Relaxed structures: GeSSe

One point defect at a time was put into a sheet of strained GeSSe: Ge vacancy; Se-on-Ge antisite; Se vacancy. The perfect cell has 36 atoms. Its lattice was held, and the atoms relaxed.

A sheet of GeSSe, under -1% of biaxial strain in its plane, relaxed in PBEsol (GPAW):
36
Lattice="10.3331 5.9658 0 -10.3331 5.9658 0 0 0 15.8223" pbc="T T F"
Se 0 0 6.446
Se -5.167 2.983 6.446
Se -1.722 2.983 6.446
Se 1.722 2.983 6.446
Se 5.167 2.983 6.446
Se -6.889 5.966 6.446
Se -3.444 5.966 6.446
Se 0 5.966 6.446
Se 3.444 5.966 6.446
Se 6.889 5.966 6.446
Se -1.722 8.949 6.446
Se 1.722 8.949 6.446
Ge -1.722 0.994 8.011
Ge 1.722 0.994 8.011
Ge -6.889 3.977 8.011
Ge -3.444 3.977 8.011
Ge 0 3.977 8.011
Ge 3.444 3.977 8.011
Ge 6.889 3.977 8.011
Ge -5.167 6.96 8.011
Ge -1.722 6.96 8.011
Ge 1.722 6.96 8.011
Ge 5.167 6.96 8.011
Ge 0 9.943 8.011
S -3.444 1.989 9.385
S 0 1.989 9.385
S 3.444 1.989 9.385
S -8.611 4.972 9.385
S -5.167 4.972 9.385
S -1.722 4.972 9.385
S 1.722 4.972 9.385
S 5.167 4.972 9.385
S 8.611 4.972 9.385
S -3.444 7.954 9.385
S 0 7.954 9.385
S 3.444 7.954 9.385

A neutral Ge vacancy in a sheet of GeSSe, under -1% of biaxial strain in its plane, 36-atom cell, spin-polarized, relaxed in PBEsol (GPAW):
35
Lattice="10.3331 5.9658 0 -10.3331 5.9658 0 0 0 15.8223" pbc="T T F"
Se 0.525 0.303 5.916
Se 1.722 2.376 5.916
Se -7.414 6.269 5.916
Se -1.649 2.941 6.459
Se 5.094 2.941 6.459
Se -5.269 3.079 6.485
Se 0.032 5.829 6.485
Se 3.412 5.829 6.485
Se -3.579 6.006 6.485
Se 7.023 6.006 6.485
Se -1.62 9.045 6.485
Se 1.722 9.033 6.459
Ge -3.518 4.019 8.012
Ge 6.962 4.019 8.012
Ge 1.722 6.876 8.012
Ge -1.722 6.96 7.976
Ge 5.167 6.96 7.976
Ge -1.753 1.122 8.219
Ge -0.126 3.94 8.219
Ge 3.571 3.94 8.219
Ge -5.135 7.088 8.219
Ge 0.095 9.852 8.219
Ge 3.349 9.852 8.219
S 0.061 1.953 9.318
S 3.383 1.953 9.318
S -8.611 5.042 9.318
S 1.722 4.871 9.422
S -5.253 5.022 9.422
S -1.799 5.019 9.425
S 5.244 5.019 9.425
S 8.698 5.022 9.422
S -0.003 7.864 9.425
S 3.447 7.864 9.425
S -3.365 7.997 9.425
S 6.809 7.997 9.425

A neutral Se-on-Ge antisite in a sheet of GeSSe, under -1% of biaxial strain in its plane, 36-atom cell, relaxed in PBEsol (GPAW):
36
Lattice="10.3331 5.9658 0 -10.3331 5.9658 0 0 0 15.8223" pbc="T T F"
Se 1.722 3.013 6.412
Se -6.863 5.951 6.412
Se -3.443 5.976 6.444
Se -0.009 5.962 6.444
Se 3.453 5.962 6.444
Se 6.888 5.976 6.444
Se 10.307 5.951 6.412
Se -1.714 8.943 6.444
Se 5.159 8.943 6.444
Se -1.742 2.994 6.472
Se 5.186 2.994 6.472
Se 1.722 8.926 6.472
Se 1.722 0.994 7.896
Ge -1.735 1.017 8.029
Ge -3.451 3.981 8.012
Ge -0.026 3.977 8.029
Ge 3.47 3.977 8.029
Ge 6.895 3.981 8.012
Ge -5.154 6.983 8.029
Ge -1.722 6.96 8.005
Ge 1.722 6.952 8.012
Ge 5.167 6.96 8.005
Ge 0.013 9.921 8.029
Ge 3.431 9.921 8.029
S -0.091 2.041 9.41
S 3.536 2.041 9.41
S -5.172 4.974 9.379
S -1.734 5.003 9.386
S 1.722 4.966 9.379
S 5.178 5.003 9.386
S 8.616 4.974 9.379
S -3.411 7.949 9.386
S -0.021 7.929 9.386
S 3.466 7.929 9.386
S 6.856 7.949 9.386
S 1.722 10.832 9.41

A neutral Se vacancy in a sheet of GeSSe, under -1% of biaxial strain in its plane, 36-atom cell, spin-polarized, relaxed in PBEsol (GPAW):
35
Lattice="10.3331 5.9658 0 -10.3331 5.9658 0 0 0 15.8223" pbc="T T F"
Se -5.184 2.993 6.422
Se 5.184 2.993 6.422
Se 0 5.946 6.422
Se -3.444 5.966 6.395
Se 3.444 5.966 6.395
Se -1.678 2.881 6.468
Se 1.678 2.881 6.468
Se -6.999 5.978 6.468
Se 6.999 5.978 6.468
Se -1.656 9.038 6.468
Se 1.656 9.038 6.468
Ge -6.893 3.98 7.969
Ge -3.464 3.998 7.956
Ge 0 3.972 7.969
Ge 3.464 3.998 7.956
Ge 6.893 3.98 7.969
Ge -1.73 6.933 7.956
Ge 1.73 6.933 7.956
Ge -5.139 6.967 7.956
Ge 5.139 6.967 7.956
Ge -1.879 1.085 8.194
Ge 1.879 1.085 8.194
Ge 0 9.762 8.194
S -5.177 4.992 9.341
S -1.735 4.952 9.341
S 1.735 4.952 9.341
S 5.177 4.992 9.341
S -3.421 7.953 9.341
S 3.421 7.953 9.341
S 0 1.941 9.394
S -3.533 2.04 9.446
S 3.533 2.04 9.446
S -8.652 4.995 9.394
S 8.652 4.995 9.394
S 0 7.852 9.446
